Relaxed structures: Ag3In

One point defect at a time was put into Ag3In: In vacancy; Ag-on-In antisite; O interstitial. The perfect cell has 32 atoms. Its lattice was held, and the atoms relaxed.

A neutral Ag-on-In antisite in Ag3In (Pm-3m), 32-atom cell, relaxed in PBE:
{"group": "Pm-3m", "cell": {"a": 8.473}, "sites": [["Ag", "1a", 0, 0, 0], ["Ag", "12i", 0, 0.2481, 0.2481], ["Ag", "12j", 0.2498, 0.2498, 0.5], ["In", "1b", 0.5, 0.5, 0.5], ["In", "3c", 0, 0.5, 0.5], ["In", "3d", 0, 0, 0.5]]}
